Relaxed structures: MgCd2Zn4Te7

Hydrostatic pressure was applied to MgCd2Zn4Te7. The atoms and the lattice relaxed at each pressure.

MgCd2Zn4Te7 (R3m), relaxed in PBEsol (VASP):
{"group": "R3m", "cell": {"a": 4.403, "c": 76.134}, "sites": [["Cd", "3a", 0, 0, 0.3574], ["Cd", "3a", 0, 0, 0.9279], ["Mg", "3a", 0, 0, 0.499], ["Te", "3a", 0, 0, 0.0384], ["Te", "3a", 0, 0, 0.1792], ["Te", "3a", 0, 0, 0.3207], ["Te", "3a", 0, 0, 0.4623], ["Te", "3a", 0, 0, 0.6089], ["Te", "3a", 0, 0, 0.7502], ["Te", "3a", 0, 0, 0.8912], ["Zn", "3a", 0, 0, 0.0729], ["Zn", "3a", 0, 0, 0.2138], ["Zn", "3a", 0, 0, 0.6434], ["Zn", "3a", 0, 0, 0.7847]]}

MgCd2Zn4Te7 (R3m), at 1 GPa, relaxed in HSE06 (VASP):
{"group": "R3m", "cell": {"a": 4.418, "c": 76.283}, "sites": [["Cd", "3a", 0, 0, 0.0723], ["Cd", "3a", 0, 0, 0.6425], ["Mg", "3a", 0, 0, 0.5009], ["Te", "3a", 0, 0, 0.1091], ["Te", "3a", 0, 0, 0.2496], ["Te", "3a", 0, 0, 0.3913], ["Te", "3a", 0, 0, 0.5373], ["Te", "3a", 0, 0, 0.6793], ["Te", "3a", 0, 0, 0.8212], ["Te", "3a", 0, 0, 0.9615], ["Zn", "3a", 0, 0, 0.2149], ["Zn", "3a", 0, 0, 0.3567], ["Zn", "3a", 0, 0, 0.7865], ["Zn", "3a", 0, 0, 0.9269]]}

MgCd2Zn4Te7 (R3m), at 1 GPa, relaxed in PBEsol (VASP):
{"group": "R3m", "cell": {"a": 4.371, "c": 75.648}, "sites": [["Cd", "3a", 0, 0, 0.0722], ["Cd", "3a", 0, 0, 0.6426], ["Mg", "3a", 0, 0, 0.5011], ["Te", "3a", 0, 0, 0.1089], ["Te", "3a", 0, 0, 0.2497], ["Te", "3a", 0, 0, 0.3911], ["Te", "3a", 0, 0, 0.5377], ["Te", "3a", 0, 0, 0.6793], ["Te", "3a", 0, 0, 0.8208], ["Te", "3a", 0, 0, 0.9615], ["Zn", "3a", 0, 0, 0.2152], ["Zn", "3a", 0, 0, 0.3566], ["Zn", "3a", 0, 0, 0.7862], ["Zn", "3a", 0, 0, 0.927]]}

MgCd2Zn4Te7 (R3m), at 1 GPa, relaxed in r2SCAN (VASP):
{"group": "R3m", "cell": {"a": 4.405, "c": 76.211}, "sites": [["Cd", "3a", 0, 0, 0.3575], ["Cd", "3a", 0, 0, 0.9276], ["Mg", "3a", 0, 0, 0.499], ["Te", "3a", 0, 0, 0.0387], ["Te", "3a", 0, 0, 0.1788], ["Te", "3a", 0, 0, 0.3207], ["Te", "3a", 0, 0, 0.4626], ["Te", "3a", 0, 0, 0.6088], ["Te", "3a", 0, 0, 0.7505], ["Te", "3a", 0, 0, 0.8908], ["Zn", "3a", 0, 0, 0.0732], ["Zn", "3a", 0, 0, 0.2134], ["Zn", "3a", 0, 0, 0.6433], ["Zn", "3a", 0, 0, 0.785]]}

MgCd2Zn4Te7 (R3m), at 2 GPa, relaxed in HSE06 (VASP):
{"group": "R3m", "cell": {"a": 4.387, "c": 75.81}, "sites": [["Cd", "3a", 0, 0, 0.3575], ["Cd", "3a", 0, 0, 0.9276], ["Mg", "3a", 0, 0, 0.499], ["Te", "3a", 0, 0, 0.0385], ["Te", "3a", 0, 0, 0.1788], ["Te", "3a", 0, 0, 0.3207], ["Te", "3a", 0, 0, 0.4627], ["Te", "3a", 0, 0, 0.6087], ["Te", "3a", 0, 0, 0.7505], ["Te", "3a", 0, 0, 0.8909], ["Zn", "3a", 0, 0, 0.0732], ["Zn", "3a", 0, 0, 0.2135], ["Zn", "3a", 0, 0, 0.6433], ["Zn", "3a", 0, 0, 0.7851]]}

MgCd2Zn4Te7 (R3m), at 2 GPa, relaxed in PBEsol (VASP):
{"group": "R3m", "cell": {"a": 4.341, "c": 75.214}, "sites": [["Cd", "3a", 0, 0, 0.3573], ["Cd", "3a", 0, 0, 0.9277], ["Mg", "3a", 0, 0, 0.4988], ["Te", "3a", 0, 0, 0.0386], ["Te", "3a", 0, 0, 0.1792], ["Te", "3a", 0, 0, 0.3207], ["Te", "3a", 0, 0, 0.4623], ["Te", "3a", 0, 0, 0.609], ["Te", "3a", 0, 0, 0.7503], ["Te", "3a", 0, 0, 0.891], ["Zn", "3a", 0, 0, 0.0731], ["Zn", "3a", 0, 0, 0.2137], ["Zn", "3a", 0, 0, 0.6434], ["Zn", "3a", 0, 0, 0.7848]]}

MgCd2Zn4Te7 (R3m), at 2 GPa, relaxed in r2SCAN (VASP):
{"group": "R3m", "cell": {"a": 4.374, "c": 75.757}, "sites": [["Cd", "3a", 0, 0, 0.0724], ["Cd", "3a", 0, 0, 0.6425], ["Mg", "3a", 0, 0, 0.5011], ["Te", "3a", 0, 0, 0.1092], ["Te", "3a", 0, 0, 0.2495], ["Te", "3a", 0, 0, 0.3911], ["Te", "3a", 0, 0, 0.5374], ["Te", "3a", 0, 0, 0.6793], ["Te", "3a", 0, 0, 0.8212], ["Te", "3a", 0, 0, 0.9613], ["Zn", "3a", 0, 0, 0.215], ["Zn", "3a", 0, 0, 0.3566], ["Zn", "3a", 0, 0, 0.7866], ["Zn", "3a", 0, 0, 0.9268]]}

MgCd2Zn4Te7 (R3m), at 4 GPa, relaxed in HSE06 (VASP):
{"group": "R3m", "cell": {"a": 4.333, "c": 74.997}, "sites": [["Cd", "3a", 0, 0, 0.3574], ["Cd", "3a", 0, 0, 0.9275], ["Mg", "3a", 0, 0, 0.4989], ["Te", "3a", 0, 0, 0.0387], ["Te", "3a", 0, 0, 0.1787], ["Te", "3a", 0, 0, 0.3207], ["Te", "3a", 0, 0, 0.4627], ["Te", "3a", 0, 0, 0.6088], ["Te", "3a", 0, 0, 0.7505], ["Te", "3a", 0, 0, 0.8908], ["Zn", "3a", 0, 0, 0.0733], ["Zn", "3a", 0, 0, 0.2134], ["Zn", "3a", 0, 0, 0.6434], ["Zn", "3a", 0, 0, 0.7852]]}

MgCd2Zn4Te7 (R3m), at 4 GPa, relaxed in PBEsol (VASP):
{"group": "R3m", "cell": {"a": 4.289, "c": 74.454}, "sites": [["Cd", "3a", 0, 0, 0.0725], ["Cd", "3a", 0, 0, 0.6427], ["Mg", "3a", 0, 0, 0.5013], ["Te", "3a", 0, 0, 0.1091], ["Te", "3a", 0, 0, 0.2496], ["Te", "3a", 0, 0, 0.391], ["Te", "3a", 0, 0, 0.5376], ["Te", "3a", 0, 0, 0.6794], ["Te", "3a", 0, 0, 0.8209], ["Te", "3a", 0, 0, 0.9613], ["Zn", "3a", 0, 0, 0.2151], ["Zn", "3a", 0, 0, 0.3565], ["Zn", "3a", 0, 0, 0.7863], ["Zn", "3a", 0, 0, 0.9268]]}

MgCd2Zn4Te7 (R3m), at 4 GPa, relaxed in r2SCAN (VASP):
{"group": "R3m", "cell": {"a": 4.32, "c": 75.001}, "sites": [["Cd", "3a", 0, 0, 0.0725], ["Cd", "3a", 0, 0, 0.6427], ["Mg", "3a", 0, 0, 0.5012], ["Te", "3a", 0, 0, 0.1092], ["Te", "3a", 0, 0, 0.2495], ["Te", "3a", 0, 0, 0.391], ["Te", "3a", 0, 0, 0.5374], ["Te", "3a", 0, 0, 0.6793], ["Te", "3a", 0, 0, 0.8212], ["Te", "3a", 0, 0, 0.9612], ["Zn", "3a", 0, 0, 0.215], ["Zn", "3a", 0, 0, 0.3565], ["Zn", "3a", 0, 0, 0.7866], ["Zn", "3a", 0, 0, 0.9267]]}
